Relaxed structures: ThZn4

One point defect at a time was put into strained ThZn4: Zn vacancy (5-fold site); C interstitial. The perfect cell has 25 atoms. Its lattice was held, and the atoms relaxed.

ThZn4 (I4/mmm), under -1.5% of biaxial strain in the (001) plane, relaxed in PBEsol:
{"group": "I4/mmm", "cell": {"a": 4.155, "c": 10.322}, "sites": [["Th", "2a", 0, 0, 0], ["Zn", "4d", 0, 0.5, 0.25], ["Zn", "4e", 0, 0, 0.3831]]}

ThZn4 (I4/mmm), under -1.5% of biaxial strain in the (001) plane, relaxed in r2SCAN:
{"group": "I4/mmm", "cell": {"a": 4.155, "c": 10.504}, "sites": [["Th", "2a", 0, 0, 0], ["Zn", "4d", 0, 0.5, 0.25], ["Zn", "4e", 0, 0, 0.3833]]}

A neutral Zn vacancy (5-fold site) in ThZn4 (I4/mmm), under -1.5% of biaxial strain in the (001) plane, 25-atom cell, relaxed in PBEsol:
{"group": "I4", "cell": {"a": 9.291, "c": 10.322}, "sites": [["Th", "2a", 0, 0, 0.9992], ["Th", "8c", 0.0983, 0.6929, 0.501], ["Zn", "2a", 0, 0, 0.5825], ["Zn", "4b", 0, 0.5, 0.2515], ["Zn", "8c", 0.0888, 0.1826, 0.2615], ["Zn", "8c", 0.0901, 0.1917, 0.7435], ["Zn", "8c", 0.1029, 0.7034, 0.1212], ["Zn", "8c", 0.1087, 0.7015, 0.8808]]}

A neutral Zn vacancy (5-fold site) in ThZn4 (I4/mmm), under -1.5% of biaxial strain in the (001) plane, 25-atom cell, relaxed in r2SCAN:
{"group": "I4", "cell": {"a": 9.291, "c": 10.504}, "sites": [["Th", "2a", 0, 0, 0.9936], ["Th", "8c", 0.097, 0.7006, 0.5011], ["Zn", "2a", 0, 0, 0.6101], ["Zn", "4b", 0, 0.5, 0.2501], ["Zn", "8c", 0.0914, 0.1844, 0.2558], ["Zn", "8c", 0.095, 0.2011, 0.7481], ["Zn", "8c", 0.0989, 0.7029, 0.1175], ["Zn", "8c", 0.108, 0.6987, 0.8807]]}

A neutral C interstitial in ThZn4 (I4/mmm), under -1.5% of biaxial strain in the (001) plane, 25-atom cell, relaxed in PBEsol:
26
Lattice="-2.0775 6.2325 -5.1609 6.2325 2.0775 -5.1609 2.0775 -6.2325 -5.1609" pbc="T T T"
Zn 6.262 -0.105 -12.893
Zn 4.155 2.077 -12.813
Th 4.15 -0.009 -10.388
Th 4.16 4.164 -10.388
Th 0.025 -0.007 -10.204
Zn 2.055 2.096 -9.185
Zn 2.077 -2.077 -9.109
Zn 6.246 -2.018 -9.002
Zn 2.064 6.173 -9.002
Zn 4.155 2.077 -7.956
Zn 4.126 -1.973 -7.732
Zn 2.144 0.017 -7.732
Zn 6.216 0.063 -7.707
Zn 0.059 2.071 -7.718
Zn 2.094 4.092 -7.707
Zn 4.105 -4.111 -6.42
Zn 0.05 -0.044 -6.42
Zn 0 4.155 -6.378
Zn 4.166 0.024 -6.268
Zn 4.144 4.131 -6.268
C 4.155 2.077 -5.963
Th 2.077 -2.077 -5.12
Th 2.052 2.084 -5.043
Zn 0.022 -0.018 -4.024
Zn 2.018 0.006 -2.557
Zn -0.067 2.06 -2.571

A neutral C interstitial in ThZn4 (I4/mmm), under -1.5% of biaxial strain in the (001) plane, 25-atom cell, relaxed in r2SCAN:
26
Lattice="-2.0775 6.2325 -5.2522 6.2325 2.0775 -5.2522 2.0775 -6.2325 -5.2522" pbc="T T T"
Zn 6.268 -0.087 -13.121
Zn 4.155 2.077 -13.039
Th 4.149 -0.007 -10.556
Th 4.161 4.162 -10.556
Th 0.01 -0.002 -10.4
Zn 2.077 -2.077 -9.288
Zn 2.045 2.093 -9.329
Zn 6.237 -2.025 -9.17
Zn 2.073 6.18 -9.17
Zn 4.155 2.077 -8.105
Zn 4.12 -1.99 -7.869
Zn 2.12 -0.007 -7.865
Zn 0.045 2.06 -7.852
Zn 6.221 0.044 -7.843
Zn 2.089 4.111 -7.843
Zn 4.115 -4.114 -6.505
Zn 0.04 -0.041 -6.505
Zn 0 4.155 -6.497
Zn 4.163 0.012 -6.39
Zn 4.147 4.143 -6.39
C 4.155 2.077 -6.119
Th 2.077 -2.077 -5.195
Th 2.068 2.08 -5.148
Zn 0.032 -0.015 -4.077
Zn 2.033 0.017 -2.599
Zn -0.042 2.084 -2.612
